Relaxed structures: KLiS

Films of KLiS with (11-20) faces were cut to different thicknesses. Each has the bulk's composition, and bare surfaces. The in-plane lattice was held at the bulk's, and all atoms relaxed.

KLiS (P63/mmc), relaxed in PBEsol (VASP):
{"group": "P6_3/mmc", "cell": {"a": 4.169, "c": 8.856}, "sites": [["K", "2a", 0, 0, 0], ["Li", "2c", "1/3", "2/3", 0.25], ["S", "2d", "1/3", "2/3", 0.75]]}

KLiS (P63/mmc), relaxed in BEEF-vdW (VASP):
{"group": "P6_3/mmc", "cell": {"a": 4.203, "c": 9.232}, "sites": [["K", "2a", 0, 0, 0], ["Li", "2c", "1/3", "2/3", 0.25], ["S", "2d", "1/3", "2/3", 0.75]]}

KLiS (P63/mmc), relaxed in r2SCAN+D3(BJ)-ATM (our DFT code):
{"group": "P6_3/mmc", "cell": {"a": 4.171, "c": 8.846}, "sites": [["K", "2a", 0, 0, 0], ["Li", "2c", "1/3", "2/3", 0.25], ["S", "2d", "1/3", "2/3", 0.75]]}

The (11-20) surface of KLiS (P63/mmc), 4.2 Å film, relaxed in HSE06 (our DFT code):
12
Lattice="9.0247 0 0 0 7.2429 0 0 0 15.0833" pbc="T T F"
K 0 3.621 6.376
K 4.512 3.621 6.376
Li 6.768 0.646 6.616
Li 2.256 6.597 6.616
S 2.256 1.522 6.8
S 6.768 5.721 6.8
S 6.768 2.1 8.284
S 2.256 5.143 8.284
Li 2.256 2.976 8.468
Li 6.768 4.267 8.468
K 0 0 8.707
K 4.512 0 8.707

The (11-20) surface of KLiS (P63/mmc), 4.2 Å film, relaxed in PBEsol (VASP):
12
Lattice="8.8565 0 0 0 7.2214 0 0 0 15.0833" pbc="T T F"
K 0 3.611 6.396
K 4.428 3.611 6.396
Li 6.642 0.666 6.567
Li 2.214 6.555 6.567
S 2.214 1.505 6.82
S 6.642 5.716 6.82
S 6.642 2.105 8.263
S 2.214 5.116 8.263
Li 2.214 2.944 8.517
Li 6.642 4.277 8.517
K 0 0 8.687
K 4.428 0 8.687

The (11-20) surface of KLiS (P63/mmc), 4.2 Å film, relaxed in r2SCAN (our DFT code):
12
Lattice="8.9525 0 0 0 7.2652 0 0 0 15.0833" pbc="T T F"
K 0 3.633 6.373
K 4.476 3.633 6.373
Li 6.714 0.658 6.59
Li 2.238 6.607 6.59
S 2.238 1.515 6.814
S 6.714 5.75 6.814
S 6.714 2.118 8.27
S 2.238 5.147 8.27
Li 2.238 2.974 8.493
Li 6.714 4.291 8.493
K 0 0 8.711
K 4.476 0 8.711

The (11-20) surface of KLiS (P63/mmc), 4.2 Å film, relaxed in BEEF-vdW (VASP):
12
Lattice="9.2325 0 0 0 7.2805 0 0 0 15.0833" pbc="T T F"
K 0 3.64 6.329
K 4.616 3.64 6.329
Li 6.924 0.653 6.645
Li 2.308 6.628 6.645
S 2.308 1.525 6.772
S 6.924 5.756 6.772
S 6.924 2.116 8.312
S 2.308 5.165 8.312
Li 2.308 2.987 8.438
Li 6.924 4.293 8.438
K 0 0 8.754
K 4.616 0 8.754

The (11-20) surface of KLiS (P63/mmc), 4.2 Å film, relaxed in r2SCAN+D3(BJ)-ATM (our DFT code):
12
Lattice="8.8462 0 0 0 7.2245 0 0 0 15.0833" pbc="T T F"
K 0 3.612 6.36
K 4.423 3.612 6.36
Li 6.635 0.682 6.592
Li 2.212 6.542 6.592
S 2.212 1.489 6.796
S 6.635 5.735 6.796
S 6.635 2.123 8.287
S 2.212 5.101 8.287
Li 2.212 2.93 8.492
Li 6.635 4.295 8.492
K 0 0 8.723
K 4.423 0 8.723

The (11-20) surface of KLiS (P63/mmc), 6.2 Å film, relaxed in HSE06 (our DFT code):
18
Lattice="9.0247 0 0 0 7.2429 0 0 0 17.1665" pbc="T T F"
K 0 3.621 6.351
K 4.512 3.621 6.351
S 2.256 1.462 6.525
S 6.768 5.781 6.525
Li 6.768 0.728 6.79
Li 2.256 6.515 6.79
K 0 0 8.583
K 4.512 0 8.583
S 6.768 2.266 8.583
Li 2.256 2.522 8.583
Li 6.768 4.721 8.583
S 2.256 4.977 8.583
Li 6.768 0.728 10.377
Li 2.256 6.515 10.377
S 2.256 1.462 10.641
S 6.768 5.781 10.641
K 0 3.621 10.815
K 4.512 3.621 10.815

The (11-20) surface of KLiS (P63/mmc), 6.2 Å film, relaxed in PBEsol (VASP):
18
Lattice="8.8565 0 0 0 7.2214 0 0 0 17.1665" pbc="T T F"
K 0 3.611 6.381
K 4.428 3.611 6.381
S 2.214 1.45 6.527
S 6.642 5.772 6.527
Li 6.642 0.754 6.756
Li 2.214 6.468 6.756
K 0 0 8.583
K 4.428 0 8.583
S 6.642 2.277 8.583
Li 2.214 2.504 8.583
Li 6.642 4.717 8.583
S 2.214 4.944 8.583
Li 6.642 0.754 10.41
Li 2.214 6.468 10.41
S 2.214 1.45 10.64
S 6.642 5.772 10.64
K 0 3.611 10.786
K 4.428 3.611 10.786

The (11-20) surface of KLiS (P63/mmc), 6.2 Å film, relaxed in r2SCAN (our DFT code):
18
Lattice="8.9525 0 0 0 7.2652 0 0 0 17.1665" pbc="T T F"
K 0 3.633 6.358
K 4.476 3.633 6.358
S 2.238 1.451 6.526
S 6.714 5.814 6.526
Li 6.714 0.752 6.76
Li 2.238 6.513 6.76
K 0 0 8.583
K 4.476 0 8.583
S 6.714 2.288 8.583
Li 2.238 2.522 8.583
Li 6.714 4.743 8.583
S 2.238 4.977 8.583
Li 6.714 0.752 10.407
Li 2.238 6.513 10.407
S 2.238 1.451 10.641
S 6.714 5.814 10.641
K 0 3.633 10.809
K 4.476 3.633 10.809

The (11-20) surface of KLiS (P63/mmc), 6.2 Å film, relaxed in BEEF-vdW (VASP):
18
Lattice="9.2325 0 0 0 7.2805 0 0 0 17.1665" pbc="T T F"
K 0 3.64 6.305
K 4.616 3.64 6.305
S 2.308 1.458 6.517
S 6.924 5.822 6.517
Li 6.924 0.735 6.797
Li 2.308 6.545 6.797
K 0 0 8.583
K 4.616 0 8.583
S 6.924 2.283 8.583
Li 2.308 2.54 8.583
Li 6.924 4.74 8.583
S 2.308 4.997 8.583
Li 6.924 0.735 10.369
Li 2.308 6.545 10.369
S 2.308 1.458 10.65
S 6.924 5.822 10.65
K 0 3.64 10.862
K 4.616 3.64 10.862

The (11-20) surface of KLiS (P63/mmc), 6.2 Å film, relaxed in r2SCAN+D3(BJ)-ATM (our DFT code):
18
Lattice="8.8462 0 0 0 7.2245 0 0 0 17.1665" pbc="T T F"
K 0 3.612 6.361
K 4.423 3.612 6.361
S 2.212 1.428 6.526
S 6.635 5.796 6.526
Li 6.635 0.771 6.755
Li 2.212 6.454 6.755
K 0 0 8.583
K 4.423 0 8.583
S 6.635 2.293 8.583
Li 2.212 2.495 8.583
Li 6.635 4.73 8.583
S 2.212 4.931 8.583
Li 6.635 0.771 10.412
Li 2.212 6.454 10.412
S 2.212 1.428 10.64
S 6.635 5.796 10.64
K 0 3.612 10.806
K 4.423 3.612 10.806

The (11-20) surface of KLiS (P63/mmc), 8.3 Å film, relaxed in HSE06 (our DFT code):
24
Lattice="9.0247 0 0 0 7.2429 0 0 0 19.2498" pbc="T T F"
K 0 3.621 6.358
K 4.512 3.621 6.358
S 2.256 1.432 6.615
S 6.768 5.811 6.615
Li 6.768 0.763 6.748
Li 2.256 6.48 6.748
S 6.768 2.319 8.46
S 2.256 4.924 8.46
K 0 0 8.631
K 4.512 0 8.631
Li 2.256 2.509 8.634
Li 6.768 4.734 8.634
Li 6.768 1.112 10.615
K 0 3.621 10.619
K 4.512 3.621 10.619
Li 2.256 6.131 10.615
S 2.256 1.303 10.79
S 6.768 5.94 10.79
Li 2.256 2.859 12.501
Li 6.768 4.384 12.501
S 6.768 2.189 12.635
S 2.256 5.054 12.635
K 0 0 12.892
K 4.512 0 12.892

The (11-20) surface of KLiS (P63/mmc), 8.3 Å film, relaxed in PBEsol (VASP):
24
Lattice="8.8565 0 0 0 7.2214 0 0 0 19.2498" pbc="T T F"
K 0 3.611 6.389
K 4.428 3.611 6.389
S 2.214 1.428 6.626
S 6.642 5.794 6.626
Li 6.642 0.778 6.709
Li 2.214 6.443 6.709
S 6.642 2.32 8.454
S 2.214 4.902 8.454
K 0 0 8.63
K 4.428 0 8.63
Li 2.214 2.495 8.651
Li 6.642 4.726 8.651
Li 6.642 1.115 10.599
K 0 3.611 10.62
K 4.428 3.611 10.62
Li 2.214 6.106 10.599
S 2.214 1.291 10.795
S 6.642 5.93 10.795
Li 2.214 2.832 12.54
Li 6.642 4.389 12.54
S 6.642 2.183 12.623
S 2.214 5.038 12.623
K 0 0 12.861
K 4.428 0 12.861

The (11-20) surface of KLiS (P63/mmc), 8.3 Å film, relaxed in r2SCAN (our DFT code):
24
Lattice="8.9525 0 0 0 7.2652 0 0 0 19.2498" pbc="T T F"
K 0 3.633 6.355
K 4.476 3.633 6.355
S 2.238 1.426 6.615
S 6.714 5.839 6.615
Li 6.714 0.78 6.717
Li 2.238 6.485 6.717
S 6.714 2.334 8.454
S 2.238 4.931 8.454
K 0 0 8.632
K 4.476 0 8.632
Li 2.238 2.512 8.636
Li 6.714 4.753 8.636
Li 6.714 1.121 10.614
K 0 3.633 10.618
K 4.476 3.633 10.618
Li 2.238 6.144 10.614
S 2.238 1.299 10.796
S 6.714 5.966 10.796
Li 2.238 2.853 12.533
Li 6.714 4.413 12.533
S 6.714 2.207 12.635
S 2.238 5.058 12.635
K 0 0 12.894
K 4.476 0 12.894

The (11-20) surface of KLiS (P63/mmc), 8.3 Å film, relaxed in BEEF-vdW (VASP):
24
Lattice="9.2325 0 0 0 7.2805 0 0 0 19.2498" pbc="T T F"
K 0 3.64 6.297
K 4.616 3.64 6.297
S 2.308 1.442 6.601
S 6.924 5.839 6.601
Li 6.924 0.754 6.765
Li 2.308 6.526 6.765
S 6.924 2.324 8.462
S 2.308 4.956 8.462
K 0 0 8.637
K 4.616 0 8.637
Li 2.308 2.54 8.623
Li 6.924 4.74 8.623
Li 6.924 1.1 10.627
K 0 3.64 10.613
K 4.616 3.64 10.613
Li 2.308 6.18 10.627
S 2.308 1.316 10.788
S 6.924 5.965 10.788
Li 2.308 2.886 12.484
Li 6.924 4.394 12.484
S 6.924 2.198 12.649
S 2.308 5.082 12.649
K 0 0 12.953
K 4.616 0 12.953

The (11-20) surface of KLiS (P63/mmc), 8.3 Å film, relaxed in r2SCAN+D3(BJ)-ATM (our DFT code):
24
Lattice="8.8462 0 0 0 7.2245 0 0 0 19.2498" pbc="T T F"
K 0 3.612 6.359
K 4.423 3.612 6.359
S 2.212 1.408 6.616
S 6.635 5.816 6.616
Li 6.635 0.793 6.718
Li 2.212 6.432 6.718
S 6.635 2.331 8.462
S 2.212 4.893 8.462
K 0 0 8.641
K 4.423 0 8.641
Li 2.212 2.487 8.637
Li 6.635 4.737 8.637
Li 6.635 1.125 10.612
K 0 3.612 10.609
K 4.423 3.612 10.609
Li 2.212 6.099 10.612
S 2.212 1.281 10.788
S 6.635 5.944 10.788
Li 2.212 2.82 12.531
Li 6.635 4.405 12.531
S 6.635 2.204 12.633
S 2.212 5.02 12.633
K 0 0 12.891
K 4.423 0 12.891

The (11-20) surface of KLiS (P63/mmc), 10.4 Å film, relaxed in HSE06 (our DFT code):
30
Lattice="9.0247 0 0 0 7.2429 0 0 0 21.333" pbc="T T F"
K 0 3.621 6.338
K 4.512 3.621 6.338
S 2.256 1.424 6.551
S 6.768 5.819 6.551
Li 6.768 0.769 6.785
Li 2.256 6.473 6.785
S 6.768 2.336 8.521
S 2.256 4.907 8.521
K 0 0 8.599
K 4.512 0 8.599
Li 2.256 2.479 8.586
Li 6.768 4.764 8.586
Li 6.768 1.143 10.667
S 2.256 1.261 10.667
K 0 3.621 10.667
K 4.512 3.621 10.667
S 6.768 5.982 10.667
Li 2.256 6.1 10.667
K 0 0 12.734
K 4.512 0 12.734
Li 2.256 2.479 12.747
Li 6.768 4.764 12.747
S 6.768 2.336 12.812
S 2.256 4.907 12.812
Li 6.768 0.769 14.548
Li 2.256 6.473 14.548
S 2.256 1.424 14.782
S 6.768 5.819 14.782
K 0 3.621 14.995
K 4.512 3.621 14.995

The (11-20) surface of KLiS (P63/mmc), 10.4 Å film, relaxed in PBEsol (VASP):
30
Lattice="8.8565 0 0 0 7.2214 0 0 0 21.333" pbc="T T F"
K 0 3.611 6.371
K 4.428 3.611 6.371
S 2.214 1.42 6.56
S 6.642 5.801 6.56
Li 6.642 0.785 6.749
Li 2.214 6.436 6.749
S 6.642 2.335 8.521
S 2.214 4.886 8.521
K 0 0 8.604
K 4.428 0 8.604
Li 2.214 2.468 8.597
Li 6.642 4.753 8.597
Li 6.642 1.148 10.667
S 2.214 1.252 10.667
K 0 3.611 10.667
K 4.428 3.611 10.667
S 6.642 5.97 10.667
Li 2.214 6.073 10.667
K 0 0 12.729
K 4.428 0 12.729
Li 2.214 2.468 12.736
Li 6.642 4.753 12.736
S 6.642 2.335 12.812
S 2.214 4.886 12.812
Li 6.642 0.785 14.584
Li 2.214 6.436 14.584
S 2.214 1.42 14.773
S 6.642 5.801 14.773
K 0 3.611 14.962
K 4.428 3.611 14.962

The (11-20) surface of KLiS (P63/mmc), 10.4 Å film, relaxed in r2SCAN (our DFT code):
30
Lattice="8.9525 0 0 0 7.2652 0 0 0 21.333" pbc="T T F"
K 0 3.633 6.335
K 4.476 3.633 6.335
S 2.238 1.418 6.547
S 6.714 5.848 6.547
Li 6.714 0.788 6.747
Li 2.238 6.477 6.747
S 6.714 2.351 8.512
S 2.238 4.915 8.512
K 0 0 8.594
K 4.476 0 8.594
Li 2.238 2.482 8.583
Li 6.714 4.783 8.583
Li 6.714 1.152 10.667
S 2.238 1.26 10.667
K 0 3.633 10.667
K 4.476 3.633 10.667
S 6.714 6.005 10.667
Li 2.238 6.113 10.667
K 0 0 12.739
K 4.476 0 12.739
Li 2.238 2.482 12.75
Li 6.714 4.783 12.75
S 6.714 2.351 12.821
S 2.238 4.915 12.821
Li 6.714 0.788 14.586
Li 2.238 6.477 14.586
S 2.238 1.418 14.786
S 6.714 5.848 14.786
K 0 3.633 14.998
K 4.476 3.633 14.998

The (11-20) surface of KLiS (P63/mmc), 10.4 Å film, relaxed in BEEF-vdW (VASP):
30
Lattice="9.2325 0 0 0 7.2805 0 0 0 21.333" pbc="T T F"
K 0 3.64 6.272
K 4.616 3.64 6.272
S 2.308 1.423 6.521
S 6.924 5.858 6.521
Li 6.924 0.771 6.774
Li 2.308 6.509 6.774
S 6.924 2.35 8.508
S 2.308 4.93 8.508
K 0 0 8.586
K 4.616 0 8.586
Li 2.308 2.487 8.565
Li 6.924 4.794 8.565
Li 6.924 1.151 10.667
S 2.308 1.267 10.667
K 0 3.64 10.667
K 4.616 3.64 10.667
S 6.924 6.014 10.667
Li 2.308 6.129 10.667
K 0 0 12.747
K 4.616 0 12.747
S 6.924 2.35 12.825
Li 2.308 2.487 12.768
Li 6.924 4.794 12.768
S 2.308 4.93 12.825
Li 6.924 0.771 14.559
Li 2.308 6.509 14.559
S 2.308 1.423 14.812
S 6.924 5.858 14.812
K 0 3.64 15.061
K 4.616 3.64 15.061

The (11-20) surface of KLiS (P63/mmc), 10.4 Å film, relaxed in r2SCAN+D3(BJ)-ATM (our DFT code):
30
Lattice="8.8462 0 0 0 7.2245 0 0 0 21.333" pbc="T T F"
K 0 3.612 6.347
K 4.423 3.612 6.347
S 2.212 1.4 6.556
S 6.635 5.824 6.556
Li 6.635 0.801 6.751
Li 2.212 6.424 6.751
S 6.635 2.347 8.523
S 2.212 4.878 8.523
K 0 0 8.606
K 4.423 0 8.606
Li 2.212 2.461 8.591
Li 6.635 4.763 8.591
S 2.212 1.246 10.667
Li 6.635 1.155 10.667
K 0 3.612 10.667
K 4.423 3.612 10.667
S 6.635 5.978 10.667
Li 2.212 6.069 10.667
K 0 0 12.727
K 4.423 0 12.727
Li 2.212 2.461 12.742
Li 6.635 4.763 12.742
S 6.635 2.347 12.81
S 2.212 4.878 12.81
Li 6.635 0.801 14.582
Li 2.212 6.424 14.582
S 2.212 1.4 14.777
S 6.635 5.824 14.777
K 0 3.612 14.986
K 4.423 3.612 14.986
